Relaxed structures: Ti2TaVO8

In Ti2TaVO8, a fraction x of the Ti atoms was replaced by Ru. Every composition used one cell of 12 atoms with 2 of these sites, and the atoms and the lattice relaxed.

Ti2TaVO8 (Imm2), spin-polarized, relaxed in r2SCAN:
{"group": "Imm2", "cell": {"a": 6.518, "b": 6.57, "c": 6.009}, "sites": [["O", "4c", 0.1973, 0, 0.9937], ["O", "4c", 0.1995, 0, 0.5082], ["O", "4d", 0, 0.3035, 0.2492], ["O", "4d", 0, 0.3048, 0.7523], ["Ta", "2b", 0, 0.5, 0.499], ["Ti", "2a", 0, 0, 0.7416], ["Ti", "2b", 0, 0.5, 0.0023], ["V", "2a", 0, 0, 0.2503]]}

Ti2TaVO8 (Imm2), spin-polarized, relaxed in HSE06:
{"group": "Imm2", "cell": {"a": 6.496, "b": 6.561, "c": 6.007}, "sites": [["O", "4c", 0.197, 0, 0.9918], ["O", "4c", 0.1988, 0, 0.5102], ["O", "4d", 0, 0.3051, 0.2484], ["O", "4d", 0, 0.3058, 0.753], ["Ta", "2b", 0, 0.5, 0.4991], ["Ti", "2a", 0, 0, 0.7414], ["Ti", "2b", 0, 0.5, 0.0033], ["V", "2a", 0, 0, 0.2492]]}

Ru2TaVO8 (Imm2), relaxed in HSE06:
{"group": "Imm2", "cell": {"a": 6.56, "b": 6.622, "c": 5.803}, "sites": [["O", "4c", 0.194, 0, 0.0201], ["O", "4c", 0.2006, 0, 0.4783], ["O", "4d", 0, 0.2846, 0.7409], ["O", "4d", 0, 0.296, 0.2543], ["Ru", "2a", 0, 0, 0.7514], ["Ru", "2b", 0, 0.5, 0.9828], ["Ta", "2b", 0, 0.5, 0.499], ["V", "2a", 0, 0, 0.2795]]}
